Relaxed structures: SrRuO3

In SrRuO3, every Ru atom was replaced by Zr or Ta. Each began in the structure of SrRuO3, and the atoms and the lattice relaxed within its symmetry.

SrRuO3 (Pm-3m), spin-polarized, unstable to distortion according to a learned potential, relaxed in BLYP (VASP) (doubtful):
{"group": "Pm-3m", "cell": {"a": 4.023}, "sites": [["O", "3c", 0, 0.5, 0.5], ["Ru", "1b", 0.5, 0.5, 0.5], ["Sr", "1a", 0, 0, 0]]}

SrZrO3 (Pm-3m), unstable to distortion according to a learned potential, relaxed in PBEsol (GPAW):
{"group": "Pm-3m", "cell": {"a": 4.124}, "sites": [["O", "3c", 0, 0.5, 0.5], ["Sr", "1a", 0, 0, 0], ["Zr", "1b", 0.5, 0.5, 0.5]]}

SrZrO3 (Pm-3m), unstable to distortion according to a learned potential, relaxed in BLYP (VASP):
{"group": "Pm-3m", "cell": {"a": 4.212}, "sites": [["O", "3c", 0, 0.5, 0.5], ["Sr", "1a", 0, 0, 0], ["Zr", "1b", 0.5, 0.5, 0.5]]}

SrZrO3 (Pm-3m), unstable to distortion according to a learned potential, relaxed in PBE (SIESTA):
{"group": "Pm-3m", "cell": {"a": 4.179}, "sites": [["O", "3c", 0, 0.5, 0.5], ["Sr", "1a", 0, 0, 0], ["Zr", "1b", 0.5, 0.5, 0.5]]}

SrTaO3 (Pm-3m), relaxed in PBEsol (GPAW):
{"group": "Pm-3m", "cell": {"a": 4.023}, "sites": [["O", "3c", 0, 0.5, 0.5], ["Sr", "1a", 0, 0, 0], ["Ta", "1b", 0.5, 0.5, 0.5]]}

SrTaO3 (Pm-3m), relaxed in BLYP (VASP):
{"group": "Pm-3m", "cell": {"a": 4.107}, "sites": [["O", "3c", 0, 0.5, 0.5], ["Sr", "1a", 0, 0, 0], ["Ta", "1b", 0.5, 0.5, 0.5]]}

SrZrO3 (Pm-3m), held on the lattice of SrRuO3, relaxed in PBEsol (GPAW):
{"group": "Pm-3m", "cell": {"a": 3.905}, "sites": [["O", "3c", 0, 0.5, 0.5], ["Sr", "1a", 0, 0, 0], ["Zr", "1b", 0.5, 0.5, 0.5]]}

SrZrO3 (Pm-3m), held on the lattice of SrRuO3, relaxed in BLYP (VASP):
{"group": "Pm-3m", "cell": {"a": 4.022}, "sites": [["O", "3c", 0, 0.5, 0.5], ["Sr", "1a", 0, 0, 0], ["Zr", "1b", 0.5, 0.5, 0.5]]}

SrZrO3 (Pm-3m), held on the lattice of SrRuO3, relaxed in r2SCAN (VASP):
{"group": "Pm-3m", "cell": {"a": 3.952}, "sites": [["O", "3c", 0, 0.5, 0.5], ["Sr", "1a", 0, 0, 0], ["Zr", "1b", 0.5, 0.5, 0.5]]}

SrZrO3 (Pm-3m), held on the lattice of SrRuO3, relaxed in PBE (SIESTA):
{"group": "Pm-3m", "cell": {"a": 3.978}, "sites": [["O", "3c", 0, 0.5, 0.5], ["Sr", "1a", 0, 0, 0], ["Zr", "1b", 0.5, 0.5, 0.5]]}
